Relaxed structures: Ta2NbN3

In Ta2NbN3, one Nb atom in 6 was replaced by Mo, W or Pb. All runs used one cell of 36 atoms, in which the atoms and the lattice relaxed.

Mo substituting for Nb in Ta2NbN3 (P-6), 1 in 6, relaxed in r2SCAN (VASP):
{"group": "R3", "cell": {"a": 9.027, "c": 17.465}, "sites": [["Mo", "3a", 0, 0, 0.0834], ["N", "9b", 0.2009, 0.4611, 0.1664], ["N", "9b", 0.2011, 0.4618, 0.5002], ["N", "9b", 0.2011, 0.4612, 0.0002], ["N", "9b", 0.2012, 0.4617, 0.3333], ["N", "9b", 0.2027, 0.4628, 0.6672], ["N", "9b", 0.203, 0.4627, 0.8327], ["Nb", "3a", 0, 0, 0.2501], ["Nb", "3a", 0, 0, 0.4166], ["Nb", "3a", 0, 0, 0.5832], ["Nb", "3a", 0, 0, 0.7501], ["Nb", "3a", 0, 0, 0.9167], ["Ta", "9b", 0, 0.6667, 0.5], ["Ta", "9b", 0.0003, 0.3339, 0.9167], ["Ta", "9b", 0.0003, 0.667, 0.6667], ["Ta", "9b", 0.0014, 0.3334, 0.75]]}

Mo substituting for Nb in Ta2NbN3 (P-6), 1 in 6, relaxed in PBEsol (VASP):
{"group": "R3", "cell": {"a": 8.977, "c": 17.355}, "sites": [["Mo", "3a", 0, 0, 0.0834], ["N", "9b", 0.2009, 0.4623, 0.1664], ["N", "9b", 0.2011, 0.4627, 0.5002], ["N", "9b", 0.2011, 0.4626, 0.3333], ["N", "9b", 0.2012, 0.4623, 0.0001], ["N", "9b", 0.2027, 0.0721, 0.0007], ["N", "9b", 0.2028, 0.0725, 0.1659], ["Nb", "3a", 0, 0, 0.2501], ["Nb", "3a", 0, 0, 0.4166], ["Nb", "3a", 0, 0, 0.5832], ["Nb", "3a", 0, 0, 0.75], ["Nb", "3a", 0, 0, 0.9167], ["Ta", "9b", 0.0001, 0.333, 0.25], ["Ta", "9b", 0.0001, 0.6667, 0.1666], ["Ta", "9b", 0.0003, 0.6669, 0.6667], ["Ta", "9b", 0.0011, 0.3334, 0.75]]}

W substituting for Nb in Ta2NbN3 (P-6), 1 in 6, relaxed in r2SCAN (VASP):
{"group": "R3", "cell": {"a": 9.025, "c": 17.466}, "sites": [["N", "9b", 0.2007, 0.4616, 0.3333], ["N", "9b", 0.2007, 0.4618, 0.5001], ["N", "9b", 0.2011, 0.4613, 0.1666], ["N", "9b", 0.2015, 0.4615, 0.0001], ["N", "9b", 0.2025, 0.0728, 0.0011], ["N", "9b", 0.2026, 0.0732, 0.1655], ["Nb", "3a", 0, 0, 0.2503], ["Nb", "3a", 0, 0, 0.4167], ["Nb", "3a", 0, 0, 0.5833], ["Nb", "3a", 0, 0, 0.7499], ["Nb", "3a", 0, 0, 0.9164], ["Ta", "9b", 0.0002, 0.6664, 0.1666], ["Ta", "9b", 0.0002, 0.6667, 0.3335], ["Ta", "9b", 0.0006, 0.3339, 0.9167], ["Ta", "9b", 0.0007, 0.3336, 0.75], ["W", "3a", 0, 0, 0.0833]]}

W substituting for Nb in Ta2NbN3 (P-6), 1 in 6, relaxed in PBEsol (VASP):
{"group": "R3", "cell": {"a": 8.975, "c": 17.361}, "sites": [["N", "9b", 0.2006, 0.4625, 0.3333], ["N", "9b", 0.2008, 0.4627, 0.5001], ["N", "9b", 0.201, 0.4624, "1/6"], ["N", "9b", 0.2015, 0.4626, 0.0001], ["N", "9b", 0.2016, 0.0718, 0.0011], ["N", "9b", 0.2017, 0.0722, 0.1655], ["Nb", "3a", 0, 0, 0.2503], ["Nb", "3a", 0, 0, 0.4167], ["Nb", "3a", 0, 0, 0.5833], ["Nb", "3a", 0, 0, 0.7499], ["Nb", "3a", 0, 0, 0.9164], ["Ta", "9b", 0.0002, 0.6668, 0.3335], ["Ta", "9b", 0.0002, 0.6672, 0.4999], ["Ta", "9b", 0.0004, 0.3336, 0.75], ["Ta", "9b", 0.0006, 0.3338, 0.9167], ["W", "3a", 0, 0, 0.0833]]}

Pb substituting for Nb in Ta2NbN3 (P-6), 1 in 6, relaxed in r2SCAN (VASP):
{"group": "R3", "cell": {"a": 9.105, "c": 17.772}, "sites": [["N", "9b", 0.1948, 0.4471, 0.8423], ["N", "9b", 0.1955, 0.4466, 0.6583], ["N", "9b", 0.1998, 0.4588, 0.0017], ["N", "9b", 0.2019, 0.4601, 0.4994], ["N", "9b", 0.2022, 0.461, 0.1651], ["N", "9b", 0.2035, 0.0739, 0.6669], ["Nb", "3a", 0, 0, 0.2536], ["Nb", "3a", 0, 0, 0.4164], ["Nb", "3a", 0, 0, 0.5825], ["Nb", "3a", 0, 0, 0.7502], ["Nb", "3a", 0, 0, 0.9138], ["Pb", "3a", 0, 0, 0.0837], ["Ta", "9b", 0.0002, 0.3291, 0.5832], ["Ta", "9b", 0.0007, 0.3318, 0.7499], ["Ta", "9b", 0.0022, 0.6687, 0.5005], ["Ta", "9b", 0.0035, 0.6691, 0.3328]]}

Pb substituting for Nb in Ta2NbN3 (P-6), 1 in 6, relaxed in PBEsol (VASP):
{"group": "R3", "cell": {"a": 9.053, "c": 17.643}, "sites": [["N", "9b", 0.1955, 0.4485, 0.8422], ["N", "9b", 0.1961, 0.4479, 0.6584], ["N", "9b", 0.1998, 0.46, 0.0015], ["N", "9b", 0.2014, 0.4612, 0.4995], ["N", "9b", 0.2022, 0.4622, 0.1651], ["N", "9b", 0.2024, 0.0723, 0.6669], ["Nb", "3a", 0, 0, 0.2534], ["Nb", "3a", 0, 0, 0.4163], ["Nb", "3a", 0, 0, 0.5826], ["Nb", "3a", 0, 0, 0.7503], ["Nb", "3a", 0, 0, 0.914], ["Pb", "3a", 0, 0, 0.0837], ["Ta", "9b", 0.0001, 0.6642, 0.167], ["Ta", "9b", 0.0002, 0.3291, 0.5832], ["Ta", "9b", 0.0009, 0.3356, 0.4166], ["Ta", "9b", 0.0036, 0.6696, 0.3329]]}
